Relaxed structures: SiC

The amount of N in strained SiC was varied, by putting it in place of one C atom (site 1 of 2) in cells of 32 and 8 atoms. In each cell the atoms and the lattice normal to the strained plane relaxed.

SiC (P63mc), under -1.5% of biaxial strain in the (0001) plane, relaxed in PBE (GPAW):
{"group": "P6_3mc", "cell": {"a": 3.047, "c": 10.184}, "sites": [["C", "2a", 0, 0, 0.499], ["C", "2b", "1/3", "2/3", 0.7496], ["Si", "2a", 0, 0, 0.3127], ["Si", "2b", "1/3", "2/3", 0.5627]]}

N substituting for C (site 1 of 2) in SiC (P63mc), under -1.5% of biaxial strain in the (0001) plane, 6.25% N, relaxed in PBE (GPAW):
{"group": "P3m1", "cell": {"a": 6.095, "c": 10.158}, "sites": [["C", "1b", "1/3", "2/3", 0.7495], ["C", "1c", "2/3", "1/3", 0.4995], ["C", "1c", "2/3", "1/3", 0.9983], ["C", "3d", 0.1656, 0.3312, 0.4983], ["C", "3d", 0.1663, 0.3327, 0.0009], ["C", "3d", 0.3332, 0.1666, 0.7497], ["C", "3d", 0.5012, 0.0024, 0.2487], ["N", "1a", 0, 0, 0.2496], ["Si", "1a", 0, 0, 0.0609], ["Si", "1b", "1/3", "2/3", 0.5599], ["Si", "1c", "2/3", "1/3", 0.3139], ["Si", "1c", "2/3", "1/3", 0.812], ["Si", "3d", 0.1664, 0.3327, 0.8125], ["Si", "3d", 0.1707, 0.3414, 0.3143], ["Si", "3d", 0.3328, 0.1664, 0.563], ["Si", "3d", 0.5007, 0.0014, 0.062]]}

N substituting for C (site 1 of 2) in SiC (P63mc), under -1.5% of biaxial strain in the (0001) plane, 25% N, relaxed in PBE (GPAW):
8
Lattice="-1.5237 -2.6392 0 -1.5237 2.6392 0 0 0 -10.1056" pbc="T T T"
Si 0 0 -8.211
C -1.524 0.88 -7.583
Si -1.524 0.88 -5.671
C 0 0 -5.036
Si 0 0 -3.199
N -1.524 -0.88 -2.486
Si -1.524 -0.88 -0.601
C 0 0 -0.035
